Relaxed structures: CuNiO4

Biaxial strain was applied to a sheet of CuNiO4 in its plane. Positive strain is tensile. Only the atoms relaxed in the strained cells.

A sheet of CuNiO4, spin-polarized, relaxed in PBEsol (VASP):
6
Lattice="2.8096 0 0 0 4.9747 0 0 0 14.8711" pbc="T T F"
O 0 1.605 6.531
O 1.405 4.254 6.462
Ni 0 0 7.436
Cu 1.405 2.487 7.436
O 0 3.369 8.34
O 1.405 0.721 8.409

A sheet of CuNiO4, spin-polarized, relaxed in r2SCAN (our DFT code):
6
Lattice="2.7889 0 0 0 4.9691 0 0 0 14.8711" pbc="T T F"
O 1.394 4.261 6.443
O 0 1.614 6.543
Ni 0 0 7.436
Cu 1.394 2.485 7.436
O 0 3.355 8.328
O 1.394 0.708 8.428

A sheet of CuNiO4, +1% biaxial strain in its plane, spin-polarized, relaxed in PBEsol (VASP):
6
Lattice="2.8378 0 0 0 5.0242 0 0 0 14.8711" pbc="T T F"
O 1.419 4.305 6.47
O 0 1.622 6.552
Ni 0 0 7.436
Cu 1.419 2.512 7.436
O 0 3.403 8.32
O 1.419 0.719 8.402

A sheet of CuNiO4, +1% biaxial strain in its plane, spin-polarized, relaxed in r2SCAN (our DFT code):
6
Lattice="2.8167 0 0 0 5.019 0 0 0 14.8711" pbc="T T F"
O 1.408 4.315 6.448
O 0 1.63 6.562
Ni 0 0 7.436
Cu 1.408 2.509 7.436
O 0 3.389 8.309
O 1.408 0.704 8.423

A sheet of CuNiO4, +2% biaxial strain in its plane, spin-polarized, relaxed in PBEsol (VASP):
6
Lattice="2.8658 0 0 0 5.0739 0 0 0 14.8711" pbc="T T F"
O 1.433 4.358 6.476
O 0 1.638 6.573
Ni 0 0 7.436
Cu 1.433 2.537 7.436
O 0 3.436 8.298
O 1.433 0.716 8.396

A sheet of CuNiO4, +2% biaxial strain in its plane, spin-polarized, relaxed in r2SCAN (our DFT code):
6
Lattice="2.8446 0 0 0 5.0686 0 0 0 14.8711" pbc="T T F"
O 1.422 4.368 6.453
O 0 1.645 6.582
Ni 0 0 7.436
Cu 1.422 2.534 7.436
O 0 3.423 8.289
O 1.422 0.7 8.418

A sheet of CuNiO4, +3% biaxial strain in its plane, spin-polarized, relaxed in PBEsol (VASP):
6
Lattice="2.8939 0 0 0 5.1237 0 0 0 14.8711" pbc="T T F"
O 1.447 4.413 6.481
O 0 1.654 6.596
Ni 0 0 7.436
Cu 1.447 2.562 7.436
O 0 3.47 8.276
O 1.447 0.711 8.391

A sheet of CuNiO4, +3% biaxial strain in its plane, spin-polarized, relaxed in r2SCAN (our DFT code):
6
Lattice="2.8725 0 0 0 5.1183 0 0 0 14.8711" pbc="T T F"
O 1.436 4.423 6.458
O 0 1.661 6.602
Ni 0 0 7.436
Cu 1.436 2.559 7.436
O 0 3.458 8.27
O 1.436 0.695 8.413
